Relaxed structures: Ba2FeNbO6

In Ba2FeNbO6, every Ba atom was replaced by Ca, Sn or Pb. Each began in the structure of Ba2FeNbO6, and the atoms and the lattice relaxed within its symmetry.

Ba2FeNbO6 (Pmm2), spin-polarized, relaxed in PBE (VASP):
{"group": "Pmm2", "cell": {"a": 4.035, "b": 8.476, "c": 4.053}, "sites": [["Ba", "2h", 0.5, 0.2705, 0.4242], ["Fe", "1b", 0, 0.5, 0.9273], ["Nb", "1a", 0, 0, 0.9131], ["O", "1a", 0, 0, 0.4341], ["O", "1b", 0, 0.5, 0.4287], ["O", "1c", 0.5, 0, 0.9366], ["O", "1d", 0.5, 0.5, 0.9274], ["O", "2g", 0, 0.2324, 0.9322]]}

Pb2FeNbO6 (Pmm2), spin-polarized, relaxed in PBE (VASP):
{"group": "Pmm2", "cell": {"a": 3.864, "b": 7.843, "c": 4.852}, "sites": [["Fe", "1b", 0, 0.5, 0.8605], ["Nb", "1a", 0, 0, 0.8726], ["O", "1a", 0, 0, 0.5026], ["O", "1b", 0, 0.5, 0.4834], ["O", "1c", 0.5, 0, 0.977], ["O", "1d", 0.5, 0.5, 0.9905], ["O", "2g", 0, 0.2432, 0.9841], ["Pb", "2h", 0.5, 0.2768, 0.3126]]}

Pb2FeNbO6 (Pmm2), held on the lattice of Ba2FeNbO6, spin-polarized, relaxed in PBE (VASP):
{"group": "Pmm2", "cell": {"a": 4.034, "b": 8.476, "c": 4.053}, "sites": [["Fe", "1b", 0, 0.5, 0.9015], ["Nb", "1a", 0, 0, 0.9133], ["O", "1a", 0, 0, 0.4593], ["O", "1b", 0, 0.5, 0.4396], ["O", "1c", 0.5, 0, 0.9711], ["O", "1d", 0.5, 0.5, 0.9504], ["O", "2g", 0, 0.2359, 0.9753], ["Pb", "2h", 0.5, 0.2789, 0.347]]}
